Relaxed structures from a DFT study of Pb on Ga's site in Ga2O3 (R-3c)

They can include metastable forms and reference structures, such as a clean host or a free molecule. Learned potentials proposed many of the starting structures, and made any amorphous part.

A periodic cell (Ga31O48Pb, charge +1), relaxed in HSE06:
80
Lattice="-4.9855 -8.6352 0 -9.971 0 0 -4.9855 -2.8784 -8.9624" pbc="T T T"
Ga -14.954 -8.636 -8.663
Ga -9.993 -8.572 -8.71
Ga -7.518 -4.372 -8.711
Ga -12.394 -4.328 -8.71
O -8.92 -9.934 -7.866
O -9.207 -7.049 -7.855
O -11.469 -5.771 -7.856
O -14.107 -4.576 -7.863
O -9.229 -4.449 -7.855
O -6.877 -2.761 -7.865
O -13.998 -10.07 -7.837
O -11.703 -8.782 -7.834
O -16.673 -8.746 -7.836
O -14.19 -7.091 -7.835
O -6.479 -5.748 -7.836
O -11.722 -2.74 -7.836
Pb -4.984 -2.88 -7.1
Ga -12.447 -7.196 -7.023
Ga -7.483 -7.185 -7.023
Ga -9.975 -2.892 -7.023
Ga -17.372 -10.023 -6.405
Ga -12.546 -10.037 -6.403
Ga -14.945 -5.851 -6.403
Ga -9.969 -5.758 -6.43
O -15.68 -10.204 -5.588
O -10.789 -10.19 -5.557
O -13.236 -8.484 -5.587
O -8.237 -8.504 -5.596
O -15.948 -7.226 -5.587
O -10.949 -7.197 -5.607
O -13.21 -5.889 -5.595
O -8.232 -5.89 -5.609
O -5.722 -4.257 -5.558
O -10.726 -4.191 -5.608
O -8.46 -2.886 -5.595
O -13.396 -2.832 -5.558
Ga -9.971 -8.618 -4.77
Ga -12.445 -4.326 -4.771
Ga -7.491 -4.331 -4.771
Ga -14.955 -8.637 -4.748
Ga -12.461 -7.192 -4.181
Ga -7.481 -7.199 -4.181
Ga -9.964 -2.882 -4.181
Ga -4.983 -2.879 -4.119
O -11.49 -8.631 -3.351
O -6.494 -8.635 -3.352
O -14.197 -7.326 -3.351
O -9.216 -7.322 -3.366
O -11.701 -5.623 -3.365
O -6.721 -5.638 -3.35
O -8.988 -4.324 -3.367
O -3.993 -4.317 -3.364
O -11.694 -3.002 -3.35
O -6.721 -3.017 -3.363
O -9.215 -1.308 -3.351
O -4.234 -1.301 -3.362
Ga -4.977 -5.762 -2.551
Ga -7.483 -1.444 -2.55
Ga -2.49 -1.433 -2.551
Ga -9.969 -5.758 -2.542
Ga -9.973 -8.631 -1.954
Ga -12.454 -4.318 -1.954
Ga -7.48 -4.325 -1.954
Ga -14.954 -8.636 -1.944
O -13.228 -8.761 -1.088
O -8.243 -8.774 -1.144
O -10.721 -7.067 -1.124
O -5.741 -7.084 -1.087
O -8.461 -5.756 -1.123
O -13.442 -5.745 -1.143
O -10.724 -4.456 -1.124
O -5.736 -4.445 -1.136
O -8.223 -2.759 -1.144
O -3.254 -2.753 -1.135
O -10.937 -1.434 -1.087
O -5.961 -1.445 -1.134
Ga -12.444 -7.174 -0.323
Ga -7.505 -7.195 -0.323
Ga -9.957 -2.907 -0.322
Ga -4.984 -2.88 -0.301

A periodic cell (Ga31O48Pb, net moment 1 μB), relaxed in HSE06:
80
Lattice="-4.9855 -8.6352 0 -9.971 0 0 -4.9855 -2.8784 -8.9624" pbc="T T T"
Ga -14.948 -8.635 -8.664
Ga -9.984 -8.556 -8.708
Ga -7.528 -4.377 -8.708
Ga -12.378 -4.339 -8.705
O -8.829 -9.804 -7.871
O -9.189 -7.028 -7.858
O -11.451 -5.791 -7.86
O -14.034 -4.712 -7.868
O -9.246 -4.449 -7.859
O -7.026 -2.751 -7.869
O -14.029 -10.051 -7.823
O -11.692 -8.782 -7.835
O -16.634 -8.723 -7.823
O -14.182 -7.131 -7.823
O -6.476 -5.744 -7.837
O -11.718 -2.743 -7.837
Pb -4.975 -2.881 -7.277
Ga -12.449 -7.204 -7.022
Ga -7.466 -7.186 -7.022
Ga -9.974 -2.881 -7.022
Ga -12.521 -10.056 -6.397
Ga -17.392 -10.03 -6.399
Ga -14.932 -5.823 -6.4
Ga -9.963 -5.758 -6.435
O -15.689 -10.202 -5.579
O -13.223 -8.497 -5.578
O -8.224 -8.489 -5.582
O -15.934 -7.212 -5.578
O -10.94 -7.198 -5.609
O -13.195 -5.902 -5.581
O -8.227 -5.885 -5.61
O -10.723 -4.194 -5.609
O -8.471 -2.887 -5.58
O -10.792 -10.173 -5.542
O -5.727 -4.272 -5.54
O -13.371 -2.831 -5.538
Ga -14.949 -8.637 -4.756
Ga -9.971 -8.629 -4.779
Ga -12.446 -4.315 -4.779
Ga -7.472 -4.33 -4.778
Ga -12.455 -7.189 -4.181
Ga -7.478 -7.2 -4.182
Ga -9.956 -2.883 -4.182
Ga -4.977 -2.879 -4.22
O -9.218 -7.317 -3.372
O -11.688 -5.619 -3.372
O -8.983 -4.332 -3.373
O -3.986 -4.305 -3.372
O -6.706 -3.022 -3.371
O -4.238 -1.306 -3.371
O -11.498 -8.623 -3.333
O -6.487 -8.634 -3.349
O -14.192 -7.327 -3.348
O -6.715 -5.653 -3.332
O -11.674 -2.995 -3.332
O -9.21 -1.306 -3.347
Ga -4.958 -5.749 -2.559
Ga -7.473 -1.46 -2.558
Ga -2.5 -1.428 -2.559
Ga -9.963 -5.757 -2.542
Ga -9.979 -8.632 -1.969
Ga -12.442 -4.308 -1.969
Ga -7.467 -4.335 -1.97
Ga -14.949 -8.636 -1.943
O -8.252 -8.774 -1.174
O -13.428 -5.732 -1.173
O -8.209 -2.772 -1.175
O -13.231 -8.76 -1.071
O -10.722 -7.065 -1.129
O -5.731 -7.091 -1.068
O -8.454 -5.763 -1.127
O -10.712 -4.449 -1.128
O -5.727 -4.447 -1.138
O -3.248 -2.749 -1.136
O -10.929 -1.427 -1.07
O -5.959 -1.447 -1.135
Ga -12.441 -7.154 -0.313
Ga -7.516 -7.207 -0.313
Ga -9.931 -2.912 -0.311
Ga -4.978 -2.88 -0.307

A periodic cell (Ga31O48Pb, charge -1), relaxed in HSE06:
80
Lattice="-4.9855 -8.6352 0 -9.971 0 0 -4.9855 -2.8784 -8.9624" pbc="T T T"
Ga -14.956 -8.635 -8.675
Ga -9.987 -8.549 -8.701
Ga -7.544 -4.374 -8.701
Ga -12.381 -4.346 -8.7
O -8.767 -9.689 -7.88
O -9.188 -7.008 -7.863
O -11.448 -5.809 -7.865
O -13.979 -4.833 -7.88
O -9.275 -4.45 -7.863
O -7.167 -2.746 -7.88
O -14.077 -10.029 -7.814
O -11.697 -8.78 -7.842
O -16.603 -8.694 -7.816
O -14.186 -7.176 -7.815
O -6.484 -5.74 -7.842
O -11.728 -2.745 -7.841
Pb -4.986 -2.877 -7.436
Ga -12.464 -7.212 -7.028
Ga -7.463 -7.188 -7.029
Ga -9.984 -2.869 -7.029
Ga -12.511 -10.077 -6.408
Ga -17.427 -10.033 -6.407
Ga -14.931 -5.797 -6.408
Ga -9.971 -5.757 -6.442
O -15.712 -10.201 -5.577
O -13.224 -8.511 -5.575
O -8.225 -8.476 -5.571
O -15.933 -7.199 -5.575
O -10.945 -7.198 -5.611
O -13.197 -5.913 -5.572
O -8.235 -5.882 -5.612
O -10.734 -4.195 -5.613
O -8.491 -2.886 -5.57
O -10.814 -10.154 -5.521
O -5.743 -4.292 -5.52
O -13.354 -2.827 -5.516
Ga -14.957 -8.636 -4.774
Ga -9.982 -8.633 -4.786
Ga -12.456 -4.311 -4.786
Ga -7.475 -4.329 -4.786
Ga -4.985 -2.878 -4.294
Ga -12.464 -7.189 -4.186
Ga -7.484 -7.2 -4.186
Ga -9.964 -2.882 -4.186
O -6.493 -8.634 -3.352
O -14.201 -7.328 -3.35
O -9.231 -7.313 -3.38
O -11.69 -5.617 -3.38
O -8.991 -4.338 -3.382
O -3.992 -4.296 -3.381
O -6.708 -3.026 -3.38
O -9.219 -1.304 -3.35
O -4.253 -1.308 -3.38
O -11.516 -8.617 -3.322
O -6.724 -5.663 -3.321
O -11.672 -2.989 -3.32
Ga -4.956 -5.741 -2.567
Ga -7.48 -1.472 -2.566
Ga -2.519 -1.422 -2.566
Ga -9.971 -5.757 -2.546
Ga -9.999 -8.632 -1.981
Ga -12.445 -4.296 -1.981
Ga -7.468 -4.345 -1.981
Ga -14.957 -8.635 -1.943
O -8.275 -8.773 -1.205
O -13.429 -5.719 -1.205
O -8.211 -2.784 -1.207
O -13.241 -8.757 -1.067
O -10.74 -7.063 -1.138
O -5.74 -7.092 -1.067
O -8.458 -5.772 -1.137
O -10.714 -4.442 -1.139
O -5.73 -4.448 -1.139
O -3.256 -2.743 -1.137
O -10.934 -1.426 -1.069
O -5.97 -1.45 -1.136
Ga -7.536 -7.22 -0.305
Ga -12.455 -7.134 -0.305
Ga -9.921 -2.917 -0.306
Ga -4.985 -2.879 -0.31

A periodic cell (Ga31O48Pb, charge +1), relaxed in DD-RSH-CAM:
80
Lattice="-4.9855 -8.6352 0 -9.971 0 0 -4.9855 -2.8784 -8.9624" pbc="T T T"
Ga -14.954 -8.636 -8.667
Ga -9.994 -8.573 -8.716
Ga -7.519 -4.373 -8.717
Ga -12.394 -4.328 -8.716
O -8.922 -9.938 -7.874
O -9.209 -7.049 -7.853
O -11.468 -5.769 -7.855
O -14.109 -4.573 -7.872
O -9.228 -4.451 -7.854
O -6.873 -2.76 -7.873
O -13.997 -10.071 -7.836
O -11.704 -8.779 -7.836
O -16.674 -8.746 -7.835
O -14.19 -7.09 -7.835
O -6.481 -5.75 -7.838
O -11.719 -2.74 -7.836
Pb -4.984 -2.879 -7.084
Ga -12.446 -7.195 -7.019
Ga -7.485 -7.184 -7.019
Ga -9.975 -2.893 -7.019
Ga -17.37 -10.022 -6.41
Ga -12.547 -10.036 -6.409
Ga -14.946 -5.853 -6.409
Ga -9.969 -5.758 -6.431
O -15.681 -10.204 -5.587
O -10.788 -10.187 -5.558
O -13.236 -8.486 -5.587
O -8.236 -8.505 -5.596
O -15.947 -7.225 -5.586
O -10.951 -7.197 -5.606
O -13.212 -5.89 -5.596
O -8.231 -5.891 -5.607
O -5.726 -4.258 -5.56
O -10.725 -4.191 -5.607
O -8.46 -2.885 -5.595
O -13.394 -2.835 -5.558
Ga -9.97 -8.615 -4.764
Ga -12.443 -4.329 -4.764
Ga -7.493 -4.331 -4.764
Ga -14.954 -8.637 -4.743
Ga -12.462 -7.192 -4.184
Ga -7.48 -7.199 -4.184
Ga -9.965 -2.882 -4.184
Ga -4.983 -2.878 -4.116
O -11.49 -8.632 -3.352
O -6.494 -8.636 -3.352
O -14.198 -7.325 -3.351
O -9.215 -7.322 -3.365
O -11.702 -5.624 -3.365
O -6.72 -5.636 -3.351
O -8.988 -4.323 -3.366
O -3.993 -4.316 -3.363
O -11.696 -3.001 -3.351
O -6.721 -3.016 -3.362
O -9.214 -1.308 -3.351
O -4.234 -1.302 -3.362
Ga -9.969 -5.758 -2.538
Ga -4.976 -5.76 -2.546
Ga -7.482 -1.445 -2.546
Ga -2.491 -1.432 -2.546
Ga -9.973 -8.631 -1.957
Ga -12.454 -4.319 -1.957
Ga -7.479 -4.326 -1.957
Ga -14.954 -8.637 -1.946
O -13.227 -8.761 -1.091
O -8.243 -8.773 -1.143
O -10.72 -7.067 -1.125
O -5.742 -7.083 -1.091
O -8.462 -5.755 -1.123
O -13.441 -5.746 -1.142
O -10.724 -4.457 -1.124
O -5.737 -4.445 -1.133
O -8.223 -2.761 -1.144
O -3.253 -2.754 -1.133
O -10.938 -1.436 -1.09
O -5.96 -1.445 -1.132
Ga -12.443 -7.174 -0.321
Ga -7.506 -7.194 -0.321
Ga -9.957 -2.908 -0.321
Ga -4.983 -2.88 -0.296

A periodic cell (Ga31O48Pb, net moment 1 μB), relaxed in DD-RSH-CAM:
80
Lattice="-4.9855 -8.6352 0 -9.971 0 0 -4.9855 -2.8784 -8.9624" pbc="T T T"
Ga -14.948 -8.635 -8.665
Ga -9.983 -8.558 -8.713
Ga -7.528 -4.375 -8.713
Ga -12.377 -4.339 -8.712
O -8.827 -9.807 -7.88
O -9.192 -7.029 -7.857
O -11.451 -5.789 -7.858
O -14.036 -4.715 -7.879
O -9.244 -4.451 -7.857
O -7.025 -2.748 -7.879
O -14.029 -10.052 -7.824
O -11.693 -8.777 -7.836
O -16.634 -8.721 -7.823
O -14.18 -7.13 -7.824
O -6.478 -5.746 -7.838
O -11.715 -2.744 -7.837
Pb -4.98 -2.876 -7.269
Ga -12.447 -7.205 -7.018
Ga -7.467 -7.185 -7.019
Ga -9.974 -2.882 -7.019
Ga -12.522 -10.055 -6.404
Ga -17.39 -10.028 -6.405
Ga -14.933 -5.826 -6.405
Ga -9.963 -5.758 -6.437
O -15.689 -10.202 -5.579
O -13.225 -8.499 -5.578
O -8.222 -8.49 -5.582
O -15.933 -7.213 -5.578
O -10.941 -7.197 -5.606
O -13.197 -5.903 -5.582
O -8.226 -5.887 -5.607
O -10.722 -4.193 -5.608
O -8.471 -2.885 -5.58
O -10.794 -10.17 -5.536
O -5.728 -4.275 -5.537
O -13.367 -2.832 -5.535
Ga -14.949 -8.637 -4.751
Ga -9.97 -8.627 -4.773
Ga -12.444 -4.317 -4.773
Ga -7.474 -4.33 -4.773
Ga -12.456 -7.189 -4.185
Ga -7.476 -7.2 -4.186
Ga -9.956 -2.882 -4.185
Ga -4.978 -2.878 -4.218
O -9.217 -7.317 -3.371
O -11.688 -5.62 -3.371
O -8.982 -4.332 -3.373
O -3.984 -4.305 -3.373
O -6.707 -3.023 -3.371
O -4.238 -1.305 -3.371
O -11.498 -8.624 -3.333
O -6.486 -8.635 -3.349
O -14.193 -7.326 -3.347
O -6.714 -5.651 -3.332
O -11.676 -2.994 -3.332
O -9.209 -1.306 -3.347
Ga -4.956 -5.747 -2.555
Ga -7.473 -1.462 -2.554
Ga -2.502 -1.426 -2.554
Ga -9.963 -5.757 -2.537
Ga -9.981 -8.631 -1.972
Ga -12.441 -4.305 -1.973
Ga -7.466 -4.338 -1.972
Ga -14.949 -8.636 -1.943
O -8.256 -8.773 -1.175
O -13.426 -5.729 -1.175
O -8.208 -2.776 -1.176
O -13.229 -8.76 -1.073
O -10.723 -7.064 -1.128
O -5.733 -7.089 -1.072
O -8.454 -5.764 -1.127
O -10.712 -4.45 -1.129
O -5.726 -4.447 -1.134
O -3.248 -2.748 -1.133
O -10.929 -1.43 -1.073
O -5.959 -1.448 -1.133
Ga -12.441 -7.154 -0.312
Ga -7.515 -7.207 -0.312
Ga -9.932 -2.914 -0.312
Ga -4.977 -2.88 -0.3

A periodic cell (Ga31O48Pb, charge -1), relaxed in DD-RSH-CAM:
80
Lattice="-4.9855 -8.6352 0 -9.971 0 0 -4.9855 -2.8784 -8.9624" pbc="T T T"
Ga -14.956 -8.634 -8.673
Ga -9.982 -8.55 -8.706
Ga -7.546 -4.369 -8.706
Ga -12.384 -4.349 -8.705
O -8.764 -9.696 -7.891
O -9.19 -7.008 -7.862
O -11.447 -5.807 -7.864
O -13.986 -4.832 -7.89
O -9.274 -4.452 -7.862
O -7.163 -2.74 -7.89
O -14.078 -10.031 -7.817
O -11.696 -8.778 -7.842
O -16.605 -8.693 -7.818
O -14.184 -7.175 -7.818
O -6.486 -5.74 -7.843
O -11.727 -2.746 -7.842
Pb -4.986 -2.877 -7.421
Ga -12.463 -7.212 -7.025
Ga -7.464 -7.187 -7.026
Ga -9.984 -2.87 -7.026
Ga -12.514 -10.077 -6.413
Ga -17.426 -10.031 -6.412
Ga -14.93 -5.8 -6.414
Ga -9.971 -5.757 -6.446
O -15.711 -10.2 -5.578
O -13.226 -8.511 -5.577
O -8.225 -8.476 -5.573
O -15.933 -7.2 -5.576
O -10.945 -7.197 -5.61
O -13.197 -5.914 -5.573
O -8.236 -5.883 -5.611
O -10.733 -4.195 -5.612
O -8.492 -2.886 -5.572
O -10.819 -10.15 -5.512
O -5.744 -4.298 -5.511
O -13.349 -2.825 -5.507
Ga -14.956 -8.636 -4.77
Ga -9.982 -8.631 -4.78
Ga -12.454 -4.312 -4.78
Ga -7.477 -4.331 -4.779
Ga -4.985 -2.878 -4.292
Ga -12.465 -7.189 -4.191
Ga -7.484 -7.201 -4.191
Ga -9.964 -2.881 -4.191
O -6.493 -8.635 -3.353
O -14.202 -7.327 -3.352
O -9.231 -7.313 -3.379
O -11.69 -5.617 -3.38
O -8.991 -4.338 -3.381
O -3.989 -4.298 -3.381
O -6.711 -3.029 -3.38
O -9.218 -1.303 -3.352
O -4.254 -1.305 -3.379
O -11.516 -8.617 -3.32
O -6.724 -5.663 -3.32
O -11.672 -2.989 -3.319
Ga -4.954 -5.74 -2.562
Ga -7.48 -1.474 -2.562
Ga -2.521 -1.421 -2.562
Ga -9.971 -5.757 -2.542
Ga -10.001 -8.632 -1.985
Ga -12.444 -4.294 -1.985
Ga -7.467 -4.347 -1.985
Ga -14.957 -8.636 -1.947
O -8.278 -8.773 -1.206
O -13.427 -5.716 -1.207
O -8.209 -2.787 -1.209
O -13.242 -8.759 -1.069
O -10.739 -7.061 -1.137
O -5.738 -7.092 -1.069
O -8.46 -5.772 -1.136
O -10.713 -4.444 -1.138
O -5.728 -4.449 -1.135
O -3.255 -2.741 -1.134
O -5.973 -1.451 -1.133
O -10.935 -1.425 -1.071
Ga -7.537 -7.219 -0.305
Ga -12.453 -7.134 -0.305
Ga -9.922 -2.919 -0.306
Ga -4.985 -2.879 -0.304
